Relaxed structures: CaNi2As2

Biaxial strain was applied to CaNi2As2 in the (001) plane. Positive strain is tensile. Indices refer to the conventional cell of the ordered crystal (P4/nmm). The atoms and the rest of the lattice relaxed, so that the only stress is the imposed one.

CaNi2As2 (P4/nmm), -1.5% biaxial strain in the (001) plane, relaxed in r2SCAN (VASP):
{"group": "P4/nmm", "origin": 2, "cell": {"a": 4.06, "c": 9.681}, "sites": [["As", "2b", 0.25, 0.75, 0.5], ["As", "2c", 0.25, 0.25, 0.1319], ["Ca", "2c", 0.25, 0.25, 0.7526], ["Ni", "2a", 0.25, 0.75, 0], ["Ni", "2c", 0.25, 0.25, 0.3749]]}

CaNi2As2 (P4/nmm), -1.5% biaxial strain in the (001) plane, relaxed in PBEsol (VASP):
{"group": "P4/nmm", "origin": 2, "cell": {"a": 4.027, "c": 9.671}, "sites": [["As", "2b", 0.25, 0.75, 0.5], ["As", "2c", 0.25, 0.25, 0.1319], ["Ca", "2c", 0.25, 0.25, 0.7533], ["Ni", "2a", 0.25, 0.75, 0], ["Ni", "2c", 0.25, 0.25, 0.3728]]}

CaNi2As2 (P4/nmm), -3% biaxial strain in the (001) plane, relaxed in r2SCAN (VASP):
{"group": "P4/nmm", "origin": 2, "cell": {"a": 3.998, "c": 9.835}, "sites": [["As", "2b", 0.25, 0.75, 0.5], ["As", "2c", 0.25, 0.25, 0.1334], ["Ca", "2c", 0.25, 0.25, 0.7528], ["Ni", "2a", 0.25, 0.75, 0], ["Ni", "2c", 0.25, 0.25, 0.3727]]}

CaNi2As2 (P4/nmm), -3% biaxial strain in the (001) plane, relaxed in PBEsol (VASP):
{"group": "P4/nmm", "origin": 2, "cell": {"a": 3.966, "c": 9.831}, "sites": [["As", "2b", 0.25, 0.75, 0.5], ["As", "2c", 0.25, 0.25, 0.1333], ["Ca", "2c", 0.25, 0.25, 0.7537], ["Ni", "2a", 0.25, 0.75, 0], ["Ni", "2c", 0.25, 0.25, 0.3705]]}

CaNi2As2 (P4/nmm), -4.5% biaxial strain in the (001) plane, relaxed in r2SCAN (VASP):
{"group": "P4/nmm", "origin": 2, "cell": {"a": 3.936, "c": 10.0}, "sites": [["As", "2b", 0.25, 0.75, 0.5], ["As", "2c", 0.25, 0.25, 0.1345], ["Ca", "2c", 0.25, 0.25, 0.7532], ["Ni", "2a", 0.25, 0.75, 0], ["Ni", "2c", 0.25, 0.25, 0.3703]]}

CaNi2As2 (P4/nmm), -4.5% biaxial strain in the (001) plane, relaxed in PBEsol (VASP):
{"group": "P4/nmm", "origin": 2, "cell": {"a": 3.905, "c": 10.017}, "sites": [["As", "2b", 0.25, 0.75, 0.5], ["As", "2c", 0.25, 0.25, 0.1344], ["Ca", "2c", 0.25, 0.25, 0.7542], ["Ni", "2a", 0.25, 0.75, 0], ["Ni", "2c", 0.25, 0.25, 0.3678]]}

CaNi2As2 (P4/nmm), -4.5% biaxial strain in the (001) plane, other dimensions held, relaxed in r2SCAN (VASP):
{"group": "P4/nmm", "origin": 2, "cell": {"a": 3.936, "c": 9.54}, "sites": [["As", "2b", 0.25, 0.75, 0.5], ["As", "2c", 0.25, 0.25, 0.1335], ["Ca", "2c", 0.25, 0.25, 0.7521], ["Ni", "2a", 0.25, 0.75, 0], ["Ni", "2c", 0.25, 0.25, 0.3723]]}

CaNi2As2 (P4/nmm), -4.5% biaxial strain in the (001) plane, other dimensions held, relaxed in PBEsol (VASP):
{"group": "P4/nmm", "origin": 2, "cell": {"a": 3.905, "c": 9.521}, "sites": [["As", "2b", 0.25, 0.75, 0.5], ["As", "2c", 0.25, 0.25, 0.1335], ["Ca", "2c", 0.25, 0.25, 0.7527], ["Ni", "2a", 0.25, 0.75, 0], ["Ni", "2c", 0.25, 0.25, 0.3705]]}
